Computed properties of HfTi3Se8 (Cmmm)

This crystal was built from HfZr3O8 (Cmmm; itself made from ZrO2 by substitution) by replacing O by Se, then replacing Zr by Ti.

How was it computed?
Structure relaxed by PBEsol in the program VASP. Relaxed separately: the machine-learned potential MACE-MPA-0.

Computing times, on virtual CPUs of a shared server
Method | k-points | One run
PBEsol (VASP) | 5×5×7 | 4.7 min on 4 CPUs
MACE-MPA-0 | n/a | under 1 s on 1 CPU
One run is the wall time to compute the 12-atom cell from scratch, at fixed geometry with those k-points, plus any analysis of its bands, orbitals and charges, which differs between methods.

A machine-learned potential finds that this structure, once disturbed, distorts and gains at least 265 meV per atom. The density of states is a broadened average over interpolated bands, and can be 20% or more from the value at the Fermi level itself. The orbitals' densities at the program's own Fermi level add up to more than the PBEsol density of states. Two such values in three are over 10% too low, and some by half. The spins were started parallel, and another order may lie lower.

What does the calculation predict?
Formation energy (eV/atom): PBEsol gives −0.803, MACE-MPA-0 gives −0.784
Spin moment per atom (μB): PBEsol gives 0.11
Volume per atom (Å³): PBEsol gives 20.48, MACE-MPA-0 gives 21.16
Density of states within 0.4 eV of E_F (states/eV per atom): PBEsol gives 0.66

It has no band gap in PBEsol, and the states at the Fermi level are mainly Ti d.

What is known of its stability?
At 0 K, MACE-MPA-0 finds it unstable, with imaginary vibration at the zone centre (down to 54i cm⁻¹).

Where are the atoms?
data_HfTi3Se8
_symmetry_space_group_name_H-M 'Cmmm'
_symmetry_Int_Tables_number 65
_cell_length_a 7.887
_cell_length_b 13.018
_cell_length_c 4.787
_cell_angle_alpha 90
_cell_angle_beta 90
_cell_angle_gamma 90
loop_
_atom_site_label
_atom_site_fract_x
_atom_site_fract_y
_atom_site_fract_z
Se1 0 0.1119 0
Se2 0 0.3844 0
Se3 0.2401 0.1385 0.5
Ti1 0.25 0.25 0
Ti2 0 0 0.5
Hf1 0 0.5 0.5